Relaxed structures: Mg4Hg2Te3S3

In Mg4Hg2Te3S3, every Hg atom was replaced by Zn or Cd. Each began in the structure of Mg4Hg2Te3S3, and the atoms and the lattice relaxed within its symmetry.

Mg4Hg2Te3S3 (P1), relaxed in r2SCAN:
12
Lattice="3.7452 -6.4942 0.0125 3.74 6.4912 -0.0031 -2.5133 -0.0075 7.0753" pbc="T T T"
Mg 3.853 2.97 0.146
Mg 3.85 -5.184 0.172
S 2.47 1.041 0.825
S 2.46 -3.263 0.899
Te 6.331 -1.11 0.884
Mg 2.383 -3.034 3.35
Hg 2.441 0.972 3.447
Mg 2.656 5.408 3.64
S 1.22 -1.145 4.368
Te 5.039 1.163 4.459
Te 1.164 3.242 4.461
Hg 1.185 -1.115 6.998

Mg4Hg2Te3S3 (P1), relaxed in r2SCAN+D3(BJ)-ATM:
12
Lattice="3.7298 -6.4619 0.0108 3.7242 6.4587 -0.0015 -2.5027 -0.0056 7.0421" pbc="T T T"
Mg 3.839 2.954 0.149
Mg 3.835 -5.159 0.171
S 2.461 1.032 0.819
S 2.451 -3.247 0.893
Te 6.307 -1.105 0.88
Mg 2.374 -3.016 3.332
Hg 2.429 0.969 3.427
Mg 2.641 5.384 3.626
S 1.214 -1.137 4.348
Te 5.016 1.162 4.44
Te 1.156 3.228 4.443
Hg 1.182 -1.112 6.962

Mg4Zn2Te3S3 (P1), relaxed in r2SCAN+D3(BJ)-ATM:
12
Lattice="3.6707 -6.312 0.0184 3.6265 6.2868 0.0472 -2.3962 0.0241 6.748" pbc="T T T"
Mg 3.799 -5.028 0.175
Mg 3.767 2.858 0.214
S 2.495 -3.008 0.803
Te 6.054 -1.095 0.806
S 2.46 0.867 0.921
Mg 2.393 -2.867 3.248
Zn 2.38 0.839 3.297
Mg 2.619 5.253 3.522
Te 4.816 1.134 4.218
Te 1.236 2.995 4.22
S 1.271 -0.975 4.311
Zn 1.138 -1.016 6.712

Mg4Cd2Te3S3 (P1), relaxed in r2SCAN+D3(BJ)-ATM:
12
Lattice="3.7121 -6.4552 0.0182 3.7191 6.4592 0.0065 -2.4806 -0.0077 7.0178" pbc="T T T"
Mg 3.824 -5.152 0.178
Mg 3.831 2.993 0.161
S 2.471 1.045 0.835
S 2.459 -3.213 0.901
Te 6.256 -1.077 0.877
Mg 2.39 -3.028 3.354
Cd 2.422 0.917 3.402
Mg 2.658 5.379 3.605
S 1.233 -1.132 4.357
Te 5.002 1.155 4.436
Te 1.202 3.205 4.425
Cd 1.119 -1.103 6.94
